Relaxed structures: CsRbCaH4

Shear strain was applied to CsRbCaH4 between [100] and [001]. The strain is the decrease of the right angle between them, in hundredths of a radian. Only the atoms relaxed in the strained cells.

CsRbCaH4 (I4mm), relaxed in r2SCAN+D4:
{"group": "I4mm", "cell": {"a": 4.518, "c": 15.122}, "sites": [["Ca", "2a", 0, 0, 0.3481], ["Cs", "2a", 0, 0, 0.9985], ["H", "2a", 0, 0, 0.1974], ["H", "2a", 0, 0, 0.5014], ["H", "4b", 0, 0.5, 0.3451], ["Rb", "2a", 0, 0, 0.7035]]}

CsRbCaH4 (I4mm), +1.5% shear strain between [100] and [001], relaxed in r2SCAN:
{"group": "Cm", "cell": {"a": 15.795, "b": 4.539, "c": 4.539, "beta": 105.84}, "sites": [["Ca", "2a", 0.348, 0, 0.3479], ["Cs", "2a", 0.4982, 0.5, 0.9933], ["H", "2a", 0.0009, 0.5, 0.4963], ["H", "2a", 0.1978, 0, 0.204], ["H", "2a", 0.3451, 0, 0.8452], ["H", "2a", 0.3451, 0.5, 0.345], ["Rb", "2a", 0.204, 0.5, 0.7074]]}

CsRbCaH4 (I4mm), +1.5% shear strain between [100] and [001], relaxed in PBEsol:
{"group": "Cm", "cell": {"a": 15.531, "b": 4.486, "c": 4.486, "beta": 105.93}, "sites": [["Ca", "2a", 0.3484, 0, 0.3483], ["Cs", "2a", 0.4974, 0.5, 0.993], ["H", "2a", 0.0024, 0.5, 0.4981], ["H", "2a", 0.1966, 0, 0.2025], ["H", "2a", 0.3454, 0.5, 0.3453], ["H", "2a", 0.3454, 0, 0.8454], ["Rb", "2a", 0.2035, 0.5, 0.7065]]}

CsRbCaH4 (I4mm), +3% shear strain between [100] and [001], relaxed in r2SCAN:
{"group": "Cm", "cell": {"a": 15.73, "b": 4.539, "c": 4.539, "beta": 105.05}, "sites": [["Ca", "2a", 0.348, 0, 0.3478], ["Cs", "2a", 0.4982, 0.5, 0.9885], ["H", "2a", 0.0009, 0.5, 0.4916], ["H", "2a", 0.1977, 0, 0.2102], ["H", "2a", 0.3451, 0, 0.8452], ["H", "2a", 0.3451, 0.5, 0.345], ["Rb", "2a", 0.2039, 0.5, 0.7108]]}

CsRbCaH4 (I4mm), +3% shear strain between [100] and [001], relaxed in PBEsol:
{"group": "Cm", "cell": {"a": 15.467, "b": 4.486, "c": 4.486, "beta": 105.13}, "sites": [["Ca", "2a", 0.3484, 0, 0.3481], ["Cs", "2a", 0.4974, 0.5, 0.9886], ["H", "2a", 0.0024, 0.5, 0.4939], ["H", "2a", 0.1966, 0, 0.2084], ["H", "2a", 0.3454, 0, 0.8454], ["H", "2a", 0.3454, 0.5, 0.3452], ["Rb", "2a", 0.2035, 0.5, 0.7095]]}

CsRbCaH4 (I4mm), +4.5% shear strain between [100] and [001], relaxed in r2SCAN:
{"group": "Cm", "cell": {"a": 15.667, "b": 4.539, "c": 4.54, "beta": 104.25}, "sites": [["Ca", "2a", 0.348, 0, 0.3477], ["Cs", "2a", 0.4984, 0.5, 0.9838], ["H", "2a", 0.0009, 0.5, 0.4869], ["H", "2a", 0.1976, 0, 0.2164], ["H", "2a", 0.3451, 0, 0.8452], ["H", "2a", 0.3451, 0.5, 0.3449], ["Rb", "2a", 0.2039, 0.5, 0.7141]]}

CsRbCaH4 (I4mm), +4.5% shear strain between [100] and [001], relaxed in PBEsol:
{"group": "Cm", "cell": {"a": 15.404, "b": 4.486, "c": 4.487, "beta": 104.34}, "sites": [["Ca", "2a", 0.3484, 0, 0.348], ["Cs", "2a", 0.4975, 0.5, 0.9841], ["H", "2a", 0.0024, 0.5, 0.4897], ["H", "2a", 0.1965, 0, 0.2142], ["H", "2a", 0.3454, 0, 0.8454], ["H", "2a", 0.3454, 0.5, 0.3451], ["Rb", "2a", 0.2035, 0.5, 0.7127]]}

CsRbCaH4 (I4mm), +4.5% shear strain between [100] and [001], relaxed in r2SCAN+D4:
{"group": "Cm", "cell": {"a": 15.591, "b": 4.518, "c": 4.519, "beta": 104.25}, "sites": [["Ca", "2a", 0.348, 0, 0.3478], ["Cs", "2a", 0.4988, 0.5, 0.9839], ["H", "2a", 0.0014, 0.5, 0.4872], ["H", "2a", 0.1973, 0, 0.2163], ["H", "2a", 0.3451, 0, 0.8452], ["H", "2a", 0.3451, 0.5, 0.3447], ["Rb", "2a", 0.2034, 0.5, 0.7141]]}
